Relaxed structures: InAl3P2Sb2

In InAl3P2Sb2, every Al atom was replaced by B or Ga. Each began in the structure of InAl3P2Sb2, and the atoms and the lattice relaxed within its symmetry.

InAl3P2Sb2 (Cmm2), relaxed in PBEsol (VASP):
{"group": "Cmm2", "cell": {"a": 8.309, "b": 8.37, "c": 5.918}, "sites": [["Al", "2a", 0, 0, 0.967], ["Al", "4c", 0.25, 0.25, 0.5276], ["In", "2b", 0, 0.5, 0.9771], ["P", "4e", 0, 0.241, 0.7407], ["Sb", "4d", 0.2391, 0, 0.2596]]}

InAl3P2Sb2 (Cmm2), relaxed in SG4 (VASP):
{"group": "Cmm2", "cell": {"a": 8.286, "b": 8.351, "c": 5.899}, "sites": [["Al", "2a", 0, 0, 0.966], ["Al", "4c", 0.25, 0.25, 0.5284], ["In", "2b", 0, 0.5, 0.9763], ["P", "4e", 0, 0.2407, 0.7405], ["Sb", "4d", 0.2387, 0, 0.26]]}

InAl3P2Sb2 (Cmm2), relaxed in B3PW91 (VASP):
{"group": "Cmm2", "cell": {"a": 8.335, "b": 8.397, "c": 5.939}, "sites": [["Al", "2a", 0, 0, 0.9687], ["Al", "4c", 0.25, 0.25, 0.5267], ["In", "2b", 0, 0.5, 0.9771], ["P", "4e", 0, 0.2404, 0.7407], ["Sb", "4d", 0.2396, 0, 0.2597]]}

InB3P2Sb2 (Cmm2), unstable to distortion according to a learned potential, relaxed in r2SCAN (VASP):
{"group": "Cmm2", "cell": {"a": 6.447, "b": 7.493, "c": 6.244}, "sites": [["B", "2a", 0, 0, 0.843], ["B", "4c", 0.25, 0.25, 0.5458], ["In", "2b", 0, 0.5, 0.9656], ["P", "4e", 0, 0.2272, 0.721], ["Sb", "4d", 0.2282, 0, 0.329]]}

InB3P2Sb2 (Cmm2), unstable to distortion according to a learned potential, relaxed in PBEsol (VASP):
{"group": "Cmm2", "cell": {"a": 6.42, "b": 7.491, "c": 6.089}, "sites": [["B", "2a", 0, 0, 0.8629], ["B", "4c", 0.25, 0.25, 0.5435], ["In", "2b", 0, 0.5, 0.9579], ["P", "4e", 0, 0.2243, 0.7221], ["Sb", "4d", 0.2282, 0, 0.324]]}

InGa3P2Sb2 (Cmm2), relaxed in PBEsol (VASP):
{"group": "Cmm2", "cell": {"a": 8.275, "b": 8.335, "c": 5.905}, "sites": [["Ga", "2a", 0, 0, 0.9731], ["Ga", "4c", 0.25, 0.25, 0.5255], ["In", "2b", 0, 0.5, 0.9717], ["P", "4e", 0, 0.2396, 0.742], ["Sb", "4d", 0.2419, 0, 0.2601]]}

InGa3P2Sb2 (Cmm2), relaxed in SG4 (VASP):
{"group": "Cmm2", "cell": {"a": 8.254, "b": 8.321, "c": 5.89}, "sites": [["Ga", "2a", 0, 0, 0.9726], ["Ga", "4c", 0.25, 0.25, 0.5262], ["In", "2b", 0, 0.5, 0.9706], ["P", "4e", 0, 0.2393, 0.7419], ["Sb", "4d", 0.2419, 0, 0.2603]]}

InGa3P2Sb2 (Cmm2), relaxed in B3PW91 (VASP):
{"group": "Cmm2", "cell": {"a": 8.33, "b": 8.378, "c": 5.936}, "sites": [["Ga", "2a", 0, 0, 0.9742], ["Ga", "4c", 0.25, 0.25, 0.5245], ["In", "2b", 0, 0.5, 0.9733], ["P", "4e", 0, 0.2401, 0.7423], ["Sb", "4d", 0.2422, 0, 0.2595]]}

InGa3P2Sb2 (Cmm2), held on the lattice of InAl3P2Sb2, relaxed in r2SCAN (VASP):
{"group": "Cmm2", "cell": {"a": 8.325, "b": 8.392, "c": 5.935}, "sites": [["Ga", "2a", 0, 0, 0.974], ["Ga", "4c", 0.25, 0.25, 0.5247], ["In", "2b", 0, 0.5, 0.972], ["P", "4e", 0, 0.2395, 0.7422], ["Sb", "4d", 0.2422, 0, 0.2601]]}

InGa3P2Sb2 (Cmm2), held on the lattice of InAl3P2Sb2, relaxed in PBEsol (VASP):
{"group": "Cmm2", "cell": {"a": 8.308, "b": 8.369, "c": 5.918}, "sites": [["Ga", "2a", 0, 0, 0.9732], ["Ga", "4c", 0.25, 0.25, 0.5253], ["In", "2b", 0, 0.5, 0.9719], ["P", "4e", 0, 0.2397, 0.7421], ["Sb", "4d", 0.242, 0, 0.26]]}
